Crystal record: HfNbTa6Si8 (Amm2)

This crystal was derived from ZrTi3Si4 (Pmm2; itself made from TiSi by substitution) by replacing Ti by Ta, then replacing Zr by Nb, then replacing 50% of the Nb by Hf in an ordered pattern.

We optimised the atoms and lattice with plane-wave PBE in GPAW, keeping the symmetry. For comparison we relaxed it with the machine-learned potential PET-OMat-S.

Computing times, on virtual CPUs of a shared server
Method | k-points | One run
PBE (GPAW) | 6×6×4 | 3 min on 6 CPUs
rSCAN (Quantum ESPRESSO) | 6×6×4 | not given
PET-OMat-S | n/a | under 1 s on 1 CPU
One run is the wall time to compute the 16-atom cell from scratch, at fixed geometry with those k-points, plus any analysis of its bands, orbitals and charges, which differs between methods.

The density of states is a broadened average over interpolated bands, and can be 20% or more from the value at the Fermi level itself.

data_HfNbTa6Si8
_symmetry_space_group_name_H-M 'Amm2'
_symmetry_Int_Tables_number 38
_cell_length_a 8.087
_cell_length_b 6.508
_cell_length_c 9.917
_cell_angle_alpha 90
_cell_angle_beta 90
_cell_angle_gamma 90
loop_
_atom_site_label
_atom_site_fract_x
_atom_site_fract_y
_atom_site_fract_z
Si1 0.2523 0 0.6922
Si2 0.2478 0 0.1907
Si3 0.2471 0.245 0.438
Ta1 0.5 0.2483 0.2594
Ta2 0 0.2503 0.2592
Ta3 0 0 0.0098
Ta4 0 0 0.511
Hf1 0.5 0 0.007
Nb1 0.5 0 0.5113

Property | PBE | PET-OMat-S
Formation energy (eV/atom) | −0.296 | −0.300
Volume per atom (Å³) | 16.31 | 16.32
Bulk modulus (GPa) | n/a | 167
Density of states within 0.4 eV of E_F (states/eV per atom) | 0.43 | n/a

It has no band gap in PBE.

At 0 K, PET-OMat-S finds no imaginary vibration in a supercell of 64 atoms.